Trigonal LaScS2 from first principles

This crystal was built from LaYS2 (R-3m) by replacing Y by Sc.

Method
The geometry is from r2SCAN (500 eV cutoff) under symmetry constraints. Values from the hybrid HSE06 follow a separate relaxation.

Computing times, on virtual CPUs of a shared Intel Xeon server
Method | k-points | One run
r2SCAN | 11×11×11 | 72 s on 1 CPU
HSE06 | 9×9×9 | 75 s on 4 CPUs
HISS | 9×9×9 | 67 s on 4 CPUs
One run is the wall time to compute the 4-atom cell from scratch, at fixed geometry with those k-points, plus any analysis of its bands, orbitals and charges, which differs between methods.

The formation energy's elemental references include the S8 molecule. The plasma energy is the unscreened one, from the bands' slopes on the Fermi surface, which was sampled on a fine grid of its own, and not on the k-mesh. It is not the plasmon's energy, which is shifted by transitions between bands. Among metals that have been measured, Drude fits to optical data mostly come within 10% of such values for simple and noble metals. They are up to about 40% lower for transition metals and their compounds, and lower still for strongly correlated ones. The mean over directions is a root mean square. The resistivity is only the part that phonons cause in a perfect, ordered crystal, by the Boltzmann equation with harmonic phonons and no thermal expansion. In tests, half of 74 compounds measured 1.1 to 2 times r2SCAN's value, or 1.2 to 2.1 times PBEsol's, in part from their defects. A quarter measured more, carbides often several times as much, and a few about a third less than was computed. The mean over directions is the inverse of the mean conductivity, and is near a polycrystal's value. HSE06 tends to make a metal's bands too wide and its moments too large, so a GGA is often nearer to measurement.

Properties
Property | Method and value
Formation energy (eV/atom) | r2SCAN gives −2.267, HSE06 gives −2.174
Volume per atom (Å³) | r2SCAN gives 21.32, HSE06 gives 21.00
Resistivity from phonons at 300 K (mean over directions), in μΩ cm | r2SCAN gives 22.0
Drude plasma energy (mean over directions), in eV | r2SCAN gives 5.27

It has no band gap in r2SCAN, and the states at the Fermi level are mainly Sc d and La d. It has none in HSE06 or HISS either.

Stability
At 0 K, r2SCAN finds no imaginary vibration in a supercell of 256 atoms.

Structure
{"space_group": "R-3m (No. 166, hexagonal axes)", "abc_angstrom": [3.857, 3.857, 19.861], "angles": [90, 90, 120], "sites": [["S", "6c", 0, 0, 0.2376], ["Sc", "3b", 0, 0, 0.5], ["La", "3a", 0, 0, 0]]}